Relaxed structures: Li2Fe2PAs

In Li2Fe2PAs, the spins of the Fe atoms were started parallel, alternating in sign from one plane of Fe to the next, or absent. The atoms, the lattice and the sizes of the moments relaxed in each state.

Li2Fe2PAs (P4mm), spins ferromagnetic, relaxed in PBE (VASP):
{"group": "P4mm", "cell": {"a": 3.738, "c": 5.992}, "sites": [["As", "1b", 0.5, 0.5, 0.2238], ["Fe", "2c", 0, 0.5, 0.9891], ["Li", "1a", 0, 0, 0.3421], ["Li", "1b", 0.5, 0.5, 0.6626], ["P", "1a", 0, 0, 0.7933]]}

Li2Fe2PAs (P4mm), spins alternating (001) planes, relaxed in PBE (VASP):
{"group": "P4mm", "cell": {"a": 3.738, "c": 5.992}, "sites": [["As", "1b", 0.5, 0.5, 0.2234], ["Fe", "2c", 0, 0.5, 0.9892], ["Li", "1a", 0, 0, 0.3426], ["Li", "1b", 0.5, 0.5, 0.6625], ["P", "1a", 0, 0, 0.7932]]}

Li2Fe2PAs (P4mm), spins alternating (100) planes, relaxed in PBE (VASP):
{"group": "P4mm", "cell": {"a": 3.74, "c": 5.99}, "sites": [["As", "1b", 0.5, 0.5, 0.2233], ["Fe", "2c", 0, 0.5, 0.9892], ["Li", "1a", 0, 0, 0.3421], ["Li", "1b", 0.5, 0.5, 0.6627], ["P", "1a", 0, 0, 0.7935]]}

Li2Fe2PAs (started in P4mm), spins alternating (110) planes, relaxed in PBE (VASP):
{"group": "Cmm2", "cell": {"a": 5.224, "b": 5.314, "c": 6.046}, "sites": [["As", "2b", 0, 0.5, 0.7731], ["Fe", "4c", 0.25, 0.25, 0.0103], ["Li", "2a", 0, 0, 0.6564], ["Li", "2b", 0, 0.5, 0.3378], ["P", "2a", 0, 0, 0.212]]}

Li2Fe2PAs (P4mm), no spin, relaxed in PBE (VASP):
{"group": "P4mm", "cell": {"a": 3.74, "c": 5.99}, "sites": [["As", "1b", 0.5, 0.5, 0.2233], ["Fe", "2c", 0, 0.5, 0.9892], ["Li", "1a", 0, 0, 0.3421], ["Li", "1b", 0.5, 0.5, 0.6627], ["P", "1a", 0, 0, 0.7935]]}
